YGaO3 (R-3c)

YGaO3 was built from ScAlO3 (R3c; itself made from Al2O3 by substitution) by replacing Sc by Y, then replacing Al by Ga.

The geometry is from PBE (VASP, 520 eV cutoff) under symmetry constraints. Single-point runs followed with the hybrid HSE06@PBE (GPAW) and r2SCAN (VASP). Values from the machine-learned potential SevenNet-0 follow a separate relaxation.

Computing times, on virtual CPUs of a shared server
Method | k-points | One run
PBE (VASP) | 6×6×6 | not given
r2SCAN (VASP) | 6×6×6 | not given
HSE06@PBE (GPAW) | 4×4×4 | 4.4 min on 4 CPUs
SevenNet-0 | n/a | under 1 s on 1 CPU
One run is the wall time to compute the 10-atom cell from scratch, at fixed geometry with those k-points, plus any analysis of its bands, orbitals and charges, which differs between methods.

A machine-learned potential finds that this structure, once disturbed, distorts and gains at least 21 meV per atom.

Property | Method and value
Band gap (eV) | PBE gives 3.71, HSE06@PBE gives 5.27, r2SCAN gives 4.43
Formation energy (eV/atom) | PBE gives −2.648, SevenNet-0 gives −2.676
Volume per atom (Å³) | PBE gives 11.36, SevenNet-0 gives 11.38
Harmonic-mean electron mass (m_e) | PBE gives 0.492, r2SCAN gives 0.508
Harmonic-mean hole mass (m_e) | PBE gives 1.19, r2SCAN gives 1.26
Long-wavelength refractive index | PBE gives 2.15

In PBE the gap is direct; the valence edge is mainly O p; the conduction edge is mainly Ga s and O s.

At 0 K, PBE finds it unstable, with imaginary vibration at the zone centre (down to 127i cm⁻¹).

{"space_group": "R-3c (No. 167, hexagonal axes)", "abc_angstrom": [5.492, 5.492, 13.053], "angles": [90, 90, 120], "sites": [["O", "18e", 0, 0.5964, 0.25], ["Ga", "6b", 0, 0, 0], ["Y", "6a", 0, 0, 0.25]]}

Y has 3 O at 2.22 Å; Ga has 6 O at 1.99 Å.